Relaxed structures: Sc5AlN6

In Sc5AlN6, one Sc atom in 10 (site 2 of 3) was replaced by Ti, Zr or Cd. All runs used one cell of 24 atoms, in which the atoms and the lattice relaxed.

Ti substituting for Sc (site 2 of 3) in Sc5AlN6 (P2/m), 1 in 10, relaxed in PBEsol (VASP):
24
Lattice="0 -6.2024 0 5.3778 -3.1012 -0.0113 -0.016 3.1012 7.5984" pbc="T T T"
Sc 5.371 -6.193 0.001
Al 2.689 -4.652 0.014
Sc 5.371 -3.111 0.001
N 3.542 -6.161 1.203
N 0.93 -4.652 1.23
N 3.542 -3.143 1.203
N 0.844 -1.551 1.299
Sc 4.454 -7.753 2.477
Sc 1.795 -6.203 2.499
Ti 4.493 -4.652 2.546
Sc 1.795 -3.101 2.499
N 5.342 -6.153 3.748
N 5.342 -3.151 3.748
N 2.734 -4.652 3.753
N 2.681 -1.551 3.795
Sc 3.573 -3.098 5.073
Sc 0.899 -1.551 5.099
Sc 3.573 -0.003 5.073
Sc 0.891 1.551 5.083
N 4.449 -1.551 6.342
N 4.424 -4.652 6.371
N 1.838 -3.119 6.419
N 1.838 0.018 6.419
Al 2.702 -4.652 7.531

Zr substituting for Sc (site 2 of 3) in Sc5AlN6 (P2/m), 1 in 10, relaxed in PBEsol (VASP):
24
Lattice="0 -6.2502 0 5.4151 -3.1251 -0.0124 -0.0175 3.1251 7.6486" pbc="T T T"
N 3.554 -6.245 1.188
N 0.938 -4.688 1.237
N 3.554 -3.13 1.188
N 0.919 -1.563 1.251
Sc 4.493 -7.813 2.511
Sc 1.799 -6.252 2.524
Zr 4.494 -4.688 2.512
Sc 1.799 -3.124 2.524
N 5.401 -6.241 3.804
N 2.707 -4.688 3.811
N 5.401 -3.135 3.804
N 2.698 -1.563 3.822
Sc 3.593 -3.117 5.127
Sc 0.911 -1.563 5.13
Sc 3.593 -0.008 5.127
Sc 0.9 1.563 5.131
N 4.46 -4.688 6.405
N 4.468 -1.563 6.395
N 1.85 -3.129 6.46
N 1.85 0.004 6.46
Al 2.701 -4.688 7.621
Sc -0.009 -3.116 7.636
Al 2.672 -1.563 7.627
Sc -0.009 -0.009 7.636

Cd substituting for Sc (site 2 of 3) in Sc5AlN6 (P2/m), 1 in 10, relaxed in PBEsol (VASP):
24
Lattice="0 -6.252 0 5.4439 -3.126 -0.0101 -0.0144 3.126 7.6879" pbc="T T T"
Sc 5.423 -6.243 0.013
Sc 5.423 -3.135 0.013
Al 2.71 -1.563 -0.003
N 3.516 -6.303 1.105
N 3.516 -3.075 1.105
N 1.031 -1.563 1.164
N 0.902 -4.689 1.273
Sc 4.535 -7.815 2.549
Sc 1.826 -6.246 2.529
Sc 1.826 -3.132 2.529
Cd 4.539 -4.689 2.553
N 2.721 -1.563 3.816
N 2.635 -4.689 3.91
N 0.035 -3.207 3.911
N 0.035 0.081 3.911
Sc 3.622 -6.245 5.138
Sc 3.622 -3.133 5.138
Sc 0.905 -1.563 5.155
Sc 0.916 1.563 5.181
N 4.521 -4.689 6.385
N 1.858 -3.1 6.477
N 4.475 -1.563 6.455
N 1.858 -0.026 6.477
Al 2.718 -1.563 7.665
